Computed properties of Hf5Nb (Cm)

This crystal was modelled from Ti5Nb (Cm; itself made from Ti by substitution) by replacing Ti by Hf.

Structure relaxed by PBE in our DFT code. Relaxed separately: the machine-learned potential PET-OMAD-S.

Computing times, on virtual CPUs of a shared Intel Xeon (Granite Rapids) server
Method | k-points | One run
PBE (our DFT code) | 14×14×6 | 2.3 min on 8 CPUs
MS2 (VASP) | 14×14×6 | not given
PET-OMAD-S | n/a | under 1 s on 1 CPU
One run is the wall time to compute the 6-atom cell from scratch, at fixed geometry with those k-points, plus any analysis of its bands, orbitals and charges, which differs between methods.

The density of states is a broadened average over interpolated bands, and can be 20% or more from the value at the Fermi level itself.

data_Hf5Nb
_symmetry_space_group_name_H-M 'Cm'
_symmetry_Int_Tables_number 8
_cell_length_a 11.538
_cell_length_b 3.156
_cell_length_c 7.431
_cell_angle_alpha 90
_cell_angle_beta 104.26
_cell_angle_gamma 90
loop_
_atom_site_label
_atom_site_fract_x
_atom_site_fract_y
_atom_site_fract_z
Hf1 0.0258 0 0.3075
Hf2 0.695 0 0.6365
Hf3 0.9712 0 0.6897
Hf4 0.3639 0 0.9747
Hf5 0.6428 0 0.0355
Nb1 0.3014 0 0.3561

Property | Method and value
Formation energy (eV/atom) | PBE gives 0.088, PET-OMAD-S gives 0.074
Volume per atom (Å³) | PBE gives 21.85, PET-OMAD-S gives 21.03
Bulk modulus (GPa) | PET-OMAD-S gives 103
Density of states within 0.4 eV of E_F (states/eV per atom) | PBE gives 1.13

It has no band gap in PBE, and the states at the Fermi level are mainly Hf d and Nb d.

At 0 K, PET-OMAD-S finds no imaginary vibration in a supercell of 48 atoms. In PBE it is unstable against its elements.